Relaxed structures: SrCl2

Biaxial strain was applied to SrCl2 in the (001) plane. Positive strain is tensile. The atoms and the rest of the lattice relaxed, so that the only stress is the imposed one.

SrCl2 (Fm-3m), relaxed in optB88-vdW (CP2K):
{"group": "Fm-3m", "cell": {"a": 6.99}, "sites": [["Cl", "8c", 0.25, 0.25, 0.25], ["Sr", "4a", 0, 0, 0]]}

SrCl2 (Fm-3m), -1.5% biaxial strain in the (001) plane, relaxed in PBEsol (VASP):
{"group": "I4/mmm", "cell": {"a": 4.816, "c": 6.977}, "sites": [["Cl", "4d", 0, 0.5, 0.25], ["Sr", "2a", 0, 0, 0]]}

SrCl2 (Fm-3m), -1.5% biaxial strain in the (001) plane, relaxed in LDA (ABINIT):
{"group": "I4/mmm", "cell": {"a": 4.736, "c": 6.865}, "sites": [["Cl", "4d", 0, 0.5, 0.25], ["Sr", "2a", 0, 0, 0]]}

SrCl2 (Fm-3m), -1.5% biaxial strain in the (001) plane, relaxed in optB88-vdW (CP2K):
{"group": "I4/mmm", "cell": {"a": 4.869, "c": 7.052}, "sites": [["Cl", "4d", 0, 0.5, 0.25], ["Sr", "2a", 0, 0, 0]]}

SrCl2 (Fm-3m), -3% biaxial strain in the (001) plane, relaxed in PBEsol (VASP):
{"group": "I4/mmm", "cell": {"a": 4.742, "c": 7.045}, "sites": [["Cl", "4d", 0, 0.5, 0.25], ["Sr", "2a", 0, 0, 0]]}

SrCl2 (Fm-3m), -3% biaxial strain in the (001) plane, relaxed in LDA (ABINIT):
{"group": "I4/mmm", "cell": {"a": 4.663, "c": 6.937}, "sites": [["Cl", "4d", 0, 0.5, 0.25], ["Sr", "2a", 0, 0, 0]]}

SrCl2 (Fm-3m), -3% biaxial strain in the (001) plane, relaxed in optB88-vdW (CP2K):
{"group": "I4/mmm", "cell": {"a": 4.794, "c": 7.12}, "sites": [["Cl", "4d", 0, 0.5, 0.25], ["Sr", "2a", 0, 0, 0]]}

SrCl2 (Fm-3m), -4.5% biaxial strain in the (001) plane, relaxed in PBEsol (VASP):
{"group": "I4/mmm", "cell": {"a": 4.669, "c": 7.12}, "sites": [["Cl", "4d", 0, 0.5, 0.25], ["Sr", "2a", 0, 0, 0]]}

SrCl2 (Fm-3m), -4.5% biaxial strain in the (001) plane, relaxed in LDA (ABINIT):
{"group": "I4/mmm", "cell": {"a": 4.591, "c": 7.015}, "sites": [["Cl", "4d", 0, 0.5, 0.25], ["Sr", "2a", 0, 0, 0]]}

SrCl2 (Fm-3m), -4.5% biaxial strain in the (001) plane, relaxed in optB88-vdW (CP2K):
{"group": "I4/mmm", "cell": {"a": 4.72, "c": 7.193}, "sites": [["Cl", "4d", 0, 0.5, 0.25], ["Sr", "2a", 0, 0, 0]]}

SrCl2 (Fm-3m), -4.5% biaxial strain in the (001) plane, other dimensions held, relaxed in PBEsol (VASP):
{"group": "I4/mmm", "cell": {"a": 4.669, "c": 6.914}, "sites": [["Cl", "4d", 0, 0.5, 0.25], ["Sr", "2a", 0, 0, 0]]}

SrCl2 (Fm-3m), -4.5% biaxial strain in the (001) plane, other dimensions held, relaxed in LDA (ABINIT):
{"group": "I4/mmm", "cell": {"a": 4.591, "c": 6.799}, "sites": [["Cl", "4d", 0, 0.5, 0.25], ["Sr", "2a", 0, 0, 0]]}

SrCl2 (Fm-3m), -4.5% biaxial strain in the (001) plane, other dimensions held, relaxed in optB88-vdW (CP2K):
{"group": "I4/mmm", "cell": {"a": 4.72, "c": 6.99}, "sites": [["Cl", "4d", 0, 0.5, 0.25], ["Sr", "2a", 0, 0, 0]]}
